Relaxed structures: Ti5O9

In Ti5O9, one Ti atom in 10 (site 5 of 6) was replaced by Ca or Co. All runs used one cell of 28 atoms, in which the atoms and the lattice relaxed.

Ca substituting for Ti (site 5 of 6) in Ti5O9 (P-1), 1 in 10, spin-polarized, relaxed in r2SCAN:
{"group": "P-1", "cell": {"a": 5.638, "b": 7.113, "c": 8.61, "alpha": 70.23, "beta": 75.56, "gamma": 72.36}, "sites": [["Ca", "1d", 0.5, 0, 0], ["O", "2i", 0.0852, 0.6552, 0.6717], ["O", "2i", 0.0944, 0.6232, 0.3702], ["O", "2i", 0.1275, 0.6641, 0.0169], ["O", "2i", 0.1929, 0.0318, 0.5375], ["O", "2i", 0.1937, 0.0096, 0.2256], ["O", "2i", 0.2058, 0.0612, 0.8427], ["O", "2i", 0.3851, 0.3428, 0.9011], ["O", "2i", 0.4302, 0.3026, 0.5767], ["O", "2i", 0.4796, 0.2942, 0.2397], ["Ti", "1e", 0.5, 0.5, 0], ["Ti", "2i", 0.1364, 0.3536, 0.7944], ["Ti", "2i", 0.1531, 0.8533, 0.7928], ["Ti", "2i", 0.2271, 0.821, 0.4256], ["Ti", "2i", 0.2323, 0.3209, 0.4198]]}

Ca substituting for Ti (site 5 of 6) in Ti5O9 (P-1), 1 in 10, spin-polarized, relaxed in PBEsol (doubtful):
{"group": "P-1", "cell": {"a": 5.607, "b": 7.118, "c": 8.552, "alpha": 70.08, "beta": 75.19, "gamma": 72.25}, "sites": [["Ca", "1d", 0.5, 0, 0], ["O", "2i", 0.0852, 0.656, 0.6727], ["O", "2i", 0.0929, 0.6245, 0.3712], ["O", "2i", 0.1422, 0.6629, 0.0173], ["O", "2i", 0.1949, 0.0117, 0.2256], ["O", "2i", 0.1953, 0.0318, 0.5385], ["O", "2i", 0.2038, 0.0619, 0.8429], ["O", "2i", 0.3805, 0.3428, 0.9046], ["O", "2i", 0.4292, 0.3057, 0.5767], ["O", "2i", 0.4747, 0.3024, 0.233], ["Ti", "1e", 0.5, 0.5, 0], ["Ti", "2i", 0.1391, 0.3501, 0.7926], ["Ti", "2i", 0.147, 0.8559, 0.7893], ["Ti", "2i", 0.2265, 0.8183, 0.4293], ["Ti", "2i", 0.2273, 0.3235, 0.4206]]}

Co substituting for Ti (site 5 of 6) in Ti5O9 (P-1), 1 in 10, spin-polarized, relaxed in r2SCAN:
{"group": "P-1", "cell": {"a": 5.597, "b": 7.09, "c": 8.479, "alpha": 69.45, "beta": 75.05, "gamma": 71.47}, "sites": [["Co", "1d", 0.5, 0, 0], ["O", "2i", 0.0885, 0.6303, 0.3674], ["O", "2i", 0.0894, 0.6492, 0.6755], ["O", "2i", 0.1241, 0.6496, 0.0211], ["O", "2i", 0.1872, 0.0312, 0.5404], ["O", "2i", 0.2101, 0.0115, 0.2093], ["O", "2i", 0.2255, 0.0438, 0.8582], ["O", "2i", 0.4113, 0.3158, 0.9122], ["O", "2i", 0.4271, 0.3027, 0.5795], ["O", "2i", 0.4831, 0.3021, 0.2412], ["Ti", "1e", 0.5, 0.5, 0], ["Ti", "2i", 0.1504, 0.8497, 0.7986], ["Ti", "2i", 0.1614, 0.3396, 0.7993], ["Ti", "2i", 0.221, 0.3276, 0.4188], ["Ti", "2i", 0.228, 0.8252, 0.4201]]}

Co substituting for Ti (site 5 of 6) in Ti5O9 (P-1), 1 in 10, spin-polarized, relaxed in PBEsol (doubtful):
{"group": "P-1", "cell": {"a": 5.558, "b": 7.09, "c": 8.432, "alpha": 69.08, "beta": 74.77, "gamma": 70.92}, "sites": [["Co", "1d", 0.5, 0, 0], ["O", "2i", 0.0878, 0.6314, 0.3664], ["O", "2i", 0.0886, 0.6481, 0.6764], ["O", "2i", 0.13, 0.6471, 0.0194], ["O", "2i", 0.1869, 0.031, 0.5419], ["O", "2i", 0.2172, 0.0113, 0.2062], ["O", "2i", 0.2257, 0.0382, 0.8602], ["O", "2i", 0.4186, 0.3117, 0.9166], ["O", "2i", 0.4246, 0.3036, 0.58], ["O", "2i", 0.4813, 0.3091, 0.2371], ["Ti", "1e", 0.5, 0.5, 0], ["Ti", "2i", 0.1396, 0.8527, 0.7958], ["Ti", "2i", 0.1715, 0.3292, 0.803], ["Ti", "2i", 0.2168, 0.3298, 0.4185], ["Ti", "2i", 0.2255, 0.8233, 0.4216]]}
